Relaxed structures: Ca2V2O5

A uniaxial stress strained Ca2V2O5 along [100]. Positive strain is tensile. Indices refer to the conventional cell of the ordered crystal (Pbam). The atoms and the rest of the lattice relaxed, so that the only stress is the imposed one.

Ca2V2O5 (Pbam), spin-polarized, not the ground state, relaxed in PBE (VASP):
{"group": "Pbam", "cell": {"a": 5.297, "b": 10.443, "c": 3.884}, "sites": [["Ca", "4h", 0.2223, 0.1232, 0.5], ["O", "2a", 0, 0, 0], ["O", "4g", 0.0983, 0.7121, 0], ["O", "4h", 0.2124, 0.3881, 0.5], ["V", "4g", 0.2286, 0.3745, 0]]}

Ca2V2O5 (Pbam), -2.4% uniaxial strain along [100], spin-polarized, not the ground state, relaxed in PBE (VASP):
{"group": "Pbam", "cell": {"a": 5.17, "b": 10.548, "c": 3.908}, "sites": [["Ca", "4h", 0.2238, 0.1211, 0.5], ["O", "2a", 0, 0, 0], ["O", "4g", 0.1042, 0.7105, 0], ["O", "4h", 0.2152, 0.3872, 0.5], ["V", "4g", 0.2291, 0.3735, 0]]}

Ca2V2O5 (Pbam), -1.2% uniaxial strain along [100], spin-polarized, not the ground state, relaxed in PBE (VASP):
{"group": "Pbam", "cell": {"a": 5.234, "b": 10.494, "c": 3.896}, "sites": [["Ca", "4h", 0.2232, 0.1222, 0.5], ["O", "2a", 0, 0, 0], ["O", "4g", 0.1012, 0.7114, 0], ["O", "4h", 0.2138, 0.3876, 0.5], ["V", "4g", 0.2288, 0.3741, 0]]}

Ca2V2O5 (Pbam), +1.2% uniaxial strain along [100], spin-polarized, not the ground state, relaxed in PBE (VASP):
{"group": "Pbam", "cell": {"a": 5.361, "b": 10.394, "c": 3.873}, "sites": [["Ca", "4h", 0.2208, 0.1239, 0.5], ["O", "2a", 0, 0, 0], ["O", "4g", 0.0963, 0.7125, 0], ["O", "4h", 0.2114, 0.3885, 0.5], ["V", "4g", 0.2284, 0.3747, 0]]}

Ca2V2O5 (Pbam), +2.4% uniaxial strain along [100], spin-polarized, not the ground state, relaxed in PBE (VASP):
{"group": "Pbam", "cell": {"a": 5.425, "b": 10.342, "c": 3.865}, "sites": [["Ca", "4h", 0.2177, 0.1249, 0.5], ["O", "2a", 0, 0, 0], ["O", "4g", 0.095, 0.7125, 0], ["O", "4h", 0.2106, 0.3888, 0.5], ["V", "4g", 0.2281, 0.3748, 0]]}

Ca2V2O5 (Pbam), +2.4% uniaxial strain along [100], other dimensions held, spin-polarized, not the ground state, relaxed in PBE (VASP):
{"group": "Pbam", "cell": {"a": 5.425, "b": 10.443, "c": 3.884}, "sites": [["Ca", "4h", 0.2217, 0.1235, 0.5], ["O", "2a", 0, 0, 0], ["O", "4g", 0.0936, 0.7118, 0], ["O", "4h", 0.2132, 0.3882, 0.5], ["V", "4g", 0.2315, 0.3735, 0]]}
